Relaxed structures: In2GaAlN4

In In2GaAlN4, every N atom was replaced by P, As or Sb. Each began in the structure of In2GaAlN4, and the atoms and the lattice relaxed within its symmetry.

In2GaAlP4 (Pm), relaxed in PBE (VASP):
{"group": "Pm", "cell": {"a": 6.644, "b": 4.03, "c": 7.011, "beta": 90.02}, "sites": [["Al", "1a", 0.0014, 0, 0.6627], ["Ga", "1a", 0.5022, 0, 0.338], ["In", "1b", 0.0037, 0.5, 0.1713], ["In", "1b", 0.5045, 0.5, 0.8284], ["P", "1a", 0.3614, 0, 0.6508], ["P", "1a", 0.8629, 0, 0.3501], ["P", "1b", 0.3914, 0.5, 0.1796], ["P", "1b", 0.8924, 0.5, 0.8191]]}

In2GaAlAs4 (Pm), relaxed in PBE (VASP):
{"group": "Pm", "cell": {"a": 6.917, "b": 4.196, "c": 7.291, "beta": 90.01}, "sites": [["Al", "1a", 0.0015, 0, 0.6627], ["As", "1a", 0.3621, 0, 0.6524], ["As", "1a", 0.8639, 0, 0.3489], ["As", "1b", 0.3905, 0.5, 0.179], ["As", "1b", 0.8917, 0.5, 0.8193], ["Ga", "1a", 0.5022, 0, 0.3382], ["In", "1b", 0.0035, 0.5, 0.1706], ["In", "1b", 0.5047, 0.5, 0.8289]]}

In2GaAlSb4 (Pm), relaxed in PBE (VASP):
{"group": "Pm", "cell": {"a": 7.463, "b": 4.527, "c": 7.856, "beta": 90.02}, "sites": [["Al", "1a", 0.0018, 0, 0.6627], ["Ga", "1a", 0.502, 0, 0.3375], ["In", "1b", 0.0039, 0.5, 0.1697], ["In", "1b", 0.5046, 0.5, 0.8304], ["Sb", "1a", 0.3652, 0, 0.6545], ["Sb", "1a", 0.8648, 0, 0.3454], ["Sb", "1b", 0.3886, 0.5, 0.1782], ["Sb", "1b", 0.8891, 0.5, 0.8216]]}
